Crystal record: FeAu2CdZn4 (R-3m)

FeAu2CdZn4 was modelled from NiAu2CdZn4 (R-3m; itself made from AuCuZn2 by substitution) by replacing Ni by Pt, then replacing Pt by Fe.

How was it computed?
The geometry is from PBEsol (VASP, 450 eV cutoff) under symmetry constraints. Values from the machine-learned potential PET-OMat-S follow a separate relaxation.

Computing times, on virtual CPUs of a shared server
Method | k-points | One run
PBEsol (VASP) | 10×10×10 | 4 min on 16 CPUs
PET-OMat-S | n/a | under 1 s on 1 CPU
One run is the wall time to compute the 8-atom cell from scratch, at fixed geometry with those k-points, plus any analysis of its bands, orbitals and charges, which differs between methods.

A machine-learned potential finds that this structure, once disturbed, distorts and gains at least 18 meV per atom. The density of states is a broadened average over interpolated bands, and can be 20% or more from the value at the Fermi level itself. The spins were started parallel, and another order may lie lower.

Where are the atoms?
The crystal is trigonal (R-3m). Its primitive cell in POSCAR format:
FeAu2CdZn4
1.0
4.3584 0 0
-2.1792 -3.7745 0
0 2.5163 -7.2968
Fe Zn Cd Au
1 4 1 2
Direct
0.5 0 0.5
0.6164 0.2328 0.8491
0.3836 0.7672 0.1509
0.1302 0.2604 0.3906
0.8698 0.7396 0.6094
0 0 0
0.7504 0.5008 0.2511
0.2496 0.4992 0.7489

What does the calculation predict?
Formation energy (eV/atom): PBEsol gives −0.029, PET-OMat-S gives −0.030
Spin moment per atom (μB): PBEsol gives 0.29
Volume per atom (Å³): PBEsol gives 15.00, PET-OMat-S gives 15.91
Density of states at E_F (states/eV per atom): PBEsol gives 0.52

It has no band gap in PBEsol, and the states at the Fermi level are mainly Fe d.

What is known of its stability?
At 0 K, PET-OMat-S finds almost no stiffness against one strain.